Orthorhombic Ca2LaPt2PdGa3 from first principles

This crystal was built from Ca2LaPt2PdSn3 (Amm2) by replacing Sn by Ga.

Structure relaxed by PBEsol in a DFT program. Relaxed separately: the hybrid HSE06, the machine-learned potential PET-OMat-S and r2SCAN.

Computing times, on virtual CPUs of a shared AMD EPYC server
Method | k-points | One run
PBEsol | 8×5×5 | 68 s on 1 CPU
r2SCAN | 8×5×5 | 63 s on 1 CPU
HSE06 | 8×5×5 | 1.8 min on 6 CPUs
PET-OMat-S | n/a | under 1 s on 1 CPU
One run is the wall time to compute the 9-atom cell from scratch, at fixed geometry with those k-points, plus any analysis of its bands, orbitals and charges, which differs between methods.

PBEsol: This metal's shear constants change too much with the k-mesh or smearing to give. HSE06 tends to make a metal's bands too wide and its moments too large, so a GGA is often nearer to measurement. The density of states is a broadened average over interpolated bands, and can be 20% or more from the value at the Fermi level itself.

data_Ca2LaPt2PdGa3
_symmetry_space_group_name_H-M 'Amm2'
_symmetry_Int_Tables_number 38
_cell_length_a 4.112
_cell_length_b 12.363
_cell_length_c 7.054
_cell_angle_alpha 90
_cell_angle_beta 90
_cell_angle_gamma 90
loop_
_atom_site_label
_atom_site_fract_x
_atom_site_fract_y
_atom_site_fract_z
Ca1 0 0.2942 0.4964
Pd1 0 0 0.2037
Ga1 0.5 0 0.972
Ga2 0.5 0.1252 0.3208
La1 0 0 0.6249
Pt1 0.5 0.3326 0.2007

Formation energy (eV/atom): PBEsol gives −0.850, HSE06 gives −0.930, PET-OMat-S gives −0.863, r2SCAN gives −0.912
Volume per atom (Å³): PBEsol gives 19.92, HSE06 gives 20.66, PET-OMat-S gives 21.05, r2SCAN gives 20.47
Bulk modulus (GPa): PBEsol gives 73, PET-OMat-S gives 75
Density of states at E_F (states/eV per atom): PBEsol gives 0.51, HSE06 gives 0.41, r2SCAN gives 0.48
Highest phonon at Γ (cm⁻¹): PBEsol gives 228, PET-OMat-S gives 214, r2SCAN gives 229

It has no band gap in PBEsol. It has none in HSE06 either.

At 0 K, PBEsol finds no imaginary vibration at the zone centre.